Computed properties of CoPd2Ge5Sb3 (P1)

This crystal was derived from CoNi2Sn8 (P-1) by replacing Sn by Sb, then replacing Ni by Pd, then replacing 62.5% of the Sb by Ge in an ordered pattern.

How was it computed?
The geometry is from r2SCAN (our DFT code, 500 eV cutoff). Single-point runs followed with the hybrid HSE06 (our DFT code). Values from PBEsol (our DFT code) follow a separate relaxation.

Computing times, on virtual CPUs of a shared Intel Xeon server
Method | k-points | One run
r2SCAN (our DFT code) | 6×5×4 | 3.8 min on 2 CPUs
r2SCAN (VASP) | 6×5×4 | not given
PBEsol (our DFT code) | 6×5×4 | 4 min on 1 CPU
r2SCAN+rVV10 (our DFT code) | 6×5×4 | 2.5 min on 2 CPUs
HSE06 (our DFT code) | 6×5×4 | 3.4 min on 6 CPUs
One run is the wall time to compute the 11-atom cell from scratch, at fixed geometry with those k-points, plus any analysis of its bands, orbitals and charges, which differs between methods.

The properties listed below are for a state with no moment on Co. HSE06 tends to make a metal's bands too wide and its moments too large, so a GGA is often nearer to measurement. The density of states is a broadened average over interpolated bands, and can be 20% or more from the value at the Fermi level itself.

What does the calculation predict?
Method | Formation energy (eV/atom) | Volume per atom (Å³) | Density of states within 0.4 eV of E_F (states/eV per atom)
r2SCAN | 0.034 | 20.04 | 0.35
HSE06 | n/a | n/a | 0.29
PBEsol | −0.090 | 19.50 | 0.40

It has no band gap in r2SCAN. It has none in HSE06 either.

What is known of its stability?
At 0 K, the machine-learned potential PET-OMat-S finds no imaginary vibration in a supercell of 44 atoms. In r2SCAN it is unstable against its elements.

Where are the atoms?
data_CoPd2Ge5Sb3
_symmetry_space_group_name_H-M 'P1'
_symmetry_Int_Tables_number 1
_cell_length_a 5.107
_cell_length_b 6.289
_cell_length_c 7.498
_cell_angle_alpha 77
_cell_angle_beta 74.54
_cell_angle_gamma 74.37
loop_
_atom_site_label
_atom_site_fract_x
_atom_site_fract_y
_atom_site_fract_z
Co1 0.0022 0.0057 0.9998
Pd1 0.2539 0.3323 0.3876
Pd2 0.7442 0.6703 0.6005
Ge1 0.1401 0.2863 0.0873
Sb1 0.8753 0.6873 0.9216
Ge2 0.2737 0.6886 0.53
Ge3 0.7331 0.3109 0.4699
Ge4 0.3164 0.0341 0.6941
Ge5 0.6786 0.9846 0.3018
Sb2 0.3322 0.7305 0.1636
Sb3 0.6503 0.2693 0.844